BaCa2Sn3O9 (P4/mmm)

This crystal was modelled from BaSr2Sn3O9 (P4/mmm; itself made from SrSnO3 by substitution) by replacing Sr by Ca.

How was it computed?
Structure relaxed by PBE in the program GPAW. Relaxed separately: the machine-learned potential MACE-MPA-0 and LDA (VASP).

Computing times, on virtual CPUs of a shared server
Method | k-points | One run
PBE (GPAW) | 6×6×2 | 6.5 min on 4 CPUs
LDA (VASP) | 6×6×2 | not given
MACE-MPA-0 | n/a | under 1 s on 1 CPU
One run is the wall time to compute the 15-atom cell from scratch, at fixed geometry with those k-points, plus any analysis of its bands, orbitals and charges, which differs between methods.

A machine-learned potential finds that this structure, once disturbed, distorts and gains at least 49 meV per atom.

Where are the atoms?
The crystal is tetragonal (P4/mmm). Its primitive cell in extended XYZ format, in Å:
15
Lattice="4.0958 0 0 0 4.0958 0 0 0 12.2794" pbc="T T T"
O 2.048 0 0
O 0 0 2.018
O 0 2.048 0
O 2.048 0 3.981
O 0 0 6.14
O 0 2.048 3.981
O 2.048 0 8.299
O 0 0 10.261
O 0 2.048 8.299
Ca 2.048 2.048 2.005
Ca 2.048 2.048 10.274
Sn 0 0 0
Sn 0 0 4.037
Sn 0 0 8.243
Ba 2.048 2.048 6.14

Sn has 6 O at 2.02 to 2.10 Å.

What does the calculation predict?
Property | PBE | MACE-MPA-0 | LDA
Band gap (eV) | 1.08 | n/a | 1.57
Formation energy (eV/atom) | −2.097 | −2.264 | −2.535
Volume per atom (Å³) | 13.73 | 13.85 | 13.11
Harmonic-mean electron mass (m_e) | 0.191 | n/a | n/a
Harmonic-mean hole mass (m_e) | 1.50 | n/a | n/a

In PBE the gap is indirect; the valence edge is mainly O p; the conduction edge is mainly Sn s and O s. In VASP, PBE gives a band gap of 0.93 eV. Local-orbital optB88-vdW in the program SIESTA disagrees on the band gap, giving 0.50 eV. mBJ in the program VASP has no result, as it failed a test of convergence.

What is known of its stability?
At 0 K, MACE-MPA-0 finds it unstable, with imaginary vibration at the zone centre (down to 135i cm⁻¹).